Orthorhombic V2Nb2CN3 from first principles

V2Nb2CN3 was built from Ta2Nb2CN3 (Amm2; itself made from NbN by substitution) by replacing Ta by V.

We optimised the atoms and lattice with plane-wave r2SCAN in our DFT code, keeping the symmetry. For comparison we relaxed it with PBEsol (our DFT code).

Computing times, on virtual CPUs of a shared AMD EPYC server
Method | k-points | One run
r2SCAN (our DFT code) | 12×7×7 | 64 s on 1 CPU
PBEsol (our DFT code) | 12×7×7 | 50 s on 1 CPU
r2SCAN+rVV10 (VASP) | 12×7×7 | not given
HSE06 (our DFT code) | 10×6×6 | 83 s on 4 CPUs
HISS (our DFT code) | 10×6×6 | 96 s on 4 CPUs
One run is the wall time to compute the 8-atom cell from scratch, at fixed geometry with those k-points, plus any analysis of its bands, orbitals and charges, which differs between methods.

The formation energy's elemental references include diamond-cubic C. The resistivity is only the part that phonons cause in a perfect, ordered crystal, by the Boltzmann equation with harmonic phonons and no thermal expansion. In tests, half of 74 compounds measured 1.1 to 2 times r2SCAN's value, or 1.2 to 2.1 times PBEsol's, in part from their defects. A quarter measured more, carbides often several times as much, and a few about a third less than was computed. The mean over directions is the inverse of the mean conductivity, and is near a polycrystal's value.

Orthorhombic, Amm2 (No. 38), with a = 2.762 Å, b = 5.765 Å, c = 9.922 Å
C 2a (0, 0, 0.660)
N 4d (0, 0.248, 0.422), 2a (0, 0, 0.162)
Nb 2b (1/2, 0, 0.834), 2b (1/2, 0, 0.332)
V 4e (1/2, 0.252, 0.084)

Property | r2SCAN | PBEsol
Formation energy (eV/atom) | −1.015 | −1.018
Volume per atom (Å³) | 9.88 | 9.68
Resistivity from phonons at 300 K (mean over directions), in μΩ cm | 32.6 | 24.4
Bulk modulus (GPa) | n/a | 326

It has no band gap in r2SCAN, and the states at the Fermi level are mainly V d and Nb d. It has none in HSE06 or HISS either. The machine-learned potential MACE-MPA-0 disagrees on the formation energy, giving −0.755 eV/atom.

At 0 K, r2SCAN finds no imaginary vibration in a supercell of 160 atoms.